Crystal record: Cs2MoBr5I (I4mm)

Cs2MoBr5I was built from Rb2MoBr5I (I4mm) by replacing Rb by Cs.

How was it computed?
VASP relaxed the cell in r2SCAN, with PBE PAW potentials (Br, Mo_sv, I, Cs_sv), a 450 eV cutoff, Gaussian smearing of 0.1 eV. That geometry also served for the hybrid HSE06 (VASP). A copy was also relaxed with PBEsol (GPAW).

Computing times, on virtual CPUs of a shared Intel Xeon server
Method | k-points | One run
r2SCAN (VASP) | 6×6×6 | not given
r2SCAN (GPAW) | 6×6×6 | 10 min on 8 CPUs
PBEsol (GPAW) | 6×6×6 | 3.2 min on 6 CPUs
mBEEF (VASP) | 6×6×6 | not given
HSE06 (VASP) | 4×4×4 | not given
PBEsol+DMFT (w2dynamics) | 6×6×6 | not given
One run is the wall time to compute the 9-atom cell from scratch, at fixed geometry with those k-points, plus any analysis of its bands, orbitals and charges, which differs between methods. DMFT's k-points and times are for primitive cells, which can have fewer atoms, and one run covers its bands and all the iterations of its loop.

Spin-orbit coupling is left out of the properties listed below, though the crystal holds I. The formation energy's elemental references include the Br2 molecule and the I2 molecule. Bulk Cs2MoBr5I was computed with parallel spins. At its relaxed geometry under PBEsol, one antiparallel start ends about 45 meV per magnetic atom higher, and no other order was tried.

Where are the atoms?
The crystal is tetragonal (I4mm). Its primitive cell in POSCAR format:
Cs2MoBr5I
1.0
-3.8611 3.8611 5.6378
3.8611 -3.8611 5.6378
3.8611 3.8611 -5.6378
Br Cs Mo I
5 2 1 1
Direct
0.0199 0.0199 0
0.4835 0.4835 0.4654
0.4835 0.0181 0
0.0181 0.0181 0.5346
0.0181 0.4835 0
0.5009 0.0009 0.5
0.0009 0.5009 0.5
0.2502 0.2502 0
0.4983 0.4983 0

What is known of its stability?
At 0 K, the machine-learned potential SevenNet-l3i5 finds no imaginary vibration in a supercell of 72 atoms.

What does the calculation predict?
Band gap (eV): r2SCAN gives 0.03, HSE06 gives 1.13, PBEsol gives 0.00
Formation energy (eV/atom): r2SCAN gives −1.449, PBEsol gives −1.273
Spin moment per atom (μB): r2SCAN gives 0.22, HSE06 gives 0.22, PBEsol gives 0.22
Volume per atom (Å³): r2SCAN gives 37.35, PBEsol gives 34.58

The r2SCAN gap is so narrow that the bands may be crossed or inverted. Dynamical mean-field theory (PBEsol+DMFT in w2dynamics; U = 3.7 eV and J = 0.53 eV on Mo d; a static U of 3 eV on Br p and 3 eV on I p) describes the paramagnet at 600 K. Such results depend on U and J, and some true Mott insulators stay metals. The paramagnet is a bad metal, in which d electrons of Mo scatter too strongly to form quasiparticles, so it has no mass enhancement. It has unscreened d moments of up to 1.9 μB.